Relaxed structures: Cu2ZnSnS3Se

The S and Se atoms of Cu2ZnSnS3Se were arranged in different patterns on the sites that they share. All patterns used one cell of 16 atoms with 8 of these sites, and the atoms and the lattice relaxed.

Cu2ZnSnS3Se (P1), P1 order with 50% unlike pairs, relaxed in r2SCAN (VASP):
16
Lattice="2.7416 -2.7381 5.4788 -2.7572 2.743 5.4847 -5.4693 -5.4773 -0.0051" pbc="T T T"
S -4.171 -4.131 1.418
S -1.307 -1.318 1.417
S -6.9 -4.01 4.074
S -1.416 -4.012 4.073
Se -4.064 -1.469 4.055
Se 1.42 -1.471 4.055
Sn -5.505 -5.435 5.487
Sn -0.021 -5.437 5.487
Cu -8.151 -2.79 5.564
Cu -2.667 -2.792 5.564
S -4.05 -4.054 6.896
S -1.444 -1.39 6.902
Cu -2.822 -5.536 8.143
Cu -2.837 -0.057 8.148
Zn -5.448 -2.677 8.191
Zn 0.036 -2.679 8.19

Cu2ZnSnS3Se (P1), P1 order with 50% unlike pairs, relaxed in PBEsol (VASP):
16
Lattice="2.7234 -2.7207 5.4487 -2.7385 2.7231 5.4532 -5.435 -5.4423 -0.004" pbc="T T T"
S -4.166 -4.113 1.415
S -1.279 -1.302 1.421
S -6.864 -3.964 4.043
S -1.415 -3.965 4.043
Se -4.027 -1.484 4.024
Se 1.422 -1.484 4.024
Sn -5.469 -5.4 5.457
Sn -0.021 -5.401 5.457
Cu -8.102 -2.782 5.534
Cu -2.653 -2.782 5.533
S -4.004 -4.022 6.869
S -1.456 -1.391 6.868
Cu -2.803 -5.502 8.1
Zn -5.415 -2.655 8.144
Zn 0.034 -2.656 8.144
Cu -2.817 -0.059 8.104

Cu2ZnSnS3Se (P1), P1 order with 42% unlike pairs, relaxed in r2SCAN (VASP):
16
Lattice="2.7406 -2.7437 5.4762 -2.7426 2.7411 5.4844 -5.4811 -5.4823 -0.0051" pbc="T T T"
S -4.159 -4.101 1.38
Se -1.201 -1.243 1.4
Zn -2.714 -5.413 2.7
S -4.037 -6.836 4.03
S -1.392 -3.994 4.043
S -6.852 -3.948 4.032
Se -4.031 -1.435 4.016
Sn -5.464 -5.406 5.434
Sn -0.007 -5.427 5.458
Cu -2.633 -2.751 5.535
S -4.034 -4.015 6.86
S -1.406 -1.334 6.864
Cu -2.79 -5.486 8.087
Zn 0.035 -2.594 8.194
Cu -2.642 -0.024 8.287
Cu -5.385 -5.333 10.837

Cu2ZnSnS3Se (P1), P1 order with 42% unlike pairs, relaxed in PBEsol (VASP):
16
Lattice="2.7238 -2.7264 5.4459 -2.7222 2.7223 5.4516 -5.4465 -5.4488 -0.0062" pbc="T T T"
S -4.151 -4.084 1.377
Se -1.172 -1.224 1.401
Zn -2.694 -5.375 2.68
S -3.998 -6.813 3.996
S -6.816 -3.906 4
S -1.388 -3.948 4.009
Se -3.997 -1.453 3.986
Sn -5.431 -5.379 5.402
Sn -0.005 -5.39 5.427
Cu -2.615 -2.741 5.503
S -3.988 -3.986 6.827
S -1.42 -1.34 6.833
Cu -2.771 -5.455 8.039
Zn 0.03 -2.576 8.154
Cu -2.618 -0.02 8.24
Cu -5.343 -5.298 10.773

Cu2ZnSnS3Se (C2), relaxed in PBEsol (VASP):
{"group": "C2", "cell": {"a": 7.688, "b": 10.902, "c": 7.714, "beta": 90.04}, "sites": [["Cu", "2a", 0, 0.5036, 0], ["Cu", "2b", 0, 0.984, 0.5], ["Cu", "4c", 0.2484, 0.2583, 0.2331], ["S", "4c", 0.0108, 0.3816, 0.2406], ["S", "4c", 0.013, 0.8803, 0.7523], ["S", "4c", 0.2456, 0.621, 0.9879], ["Se", "4c", 0.2431, 0.1207, 0.4793], ["Sn", "4c", 0.2495, 0.7516, 0.2458], ["Zn", "2a", 0, 0.004, 0], ["Zn", "2b", 0, 0.4916, 0.5]]}
